Relaxed structures: Ag3Pd

One point defect at a time was put into Ag3Pd: Ag vacancy; Pd vacancy. The perfect cell has 32 atoms. Its lattice was held, and the atoms relaxed.

Ag3Pd (Pm-3m), relaxed in PBE (VASP):
{"group": "Pm-3m", "cell": {"a": 4.09}, "sites": [["Ag", "3c", 0, 0.5, 0.5], ["Pd", "1a", 0, 0, 0]]}

A neutral Ag vacancy in Ag3Pd (Pm-3m), 32-atom cell, relaxed in PBE (VASP):
{"group": "P4/mmm", "cell": {"a": 8.179, "c": 8.179}, "sites": [["Ag", "1b", 0, 0, 0.5], ["Ag", "1c", 0.5, 0.5, 0], ["Ag", "1d", 0.5, 0.5, 0.5], ["Ag", "2e", 0, 0.5, 0.5], ["Ag", "2f", 0, 0.5, 0], ["Ag", "8s", 0, 0.2461, 0.2438], ["Ag", "8t", 0.2488, 0.5, 0.2512], ["Pd", "4j", 0.2515, 0.2515, 0], ["Pd", "4k", 0.2479, 0.2479, 0.5]]}

A neutral Pd vacancy in Ag3Pd (Pm-3m), 32-atom cell, relaxed in PBE (VASP):
{"group": "Pm-3m", "cell": {"a": 8.179}, "sites": [["Ag", "12i", 0, 0.2487, 0.2487], ["Ag", "12j", 0.2495, 0.2495, 0.5], ["Pd", "1b", 0.5, 0.5, 0.5], ["Pd", "3c", 0, 0.5, 0.5], ["Pd", "3d", 0, 0, 0.5]]}
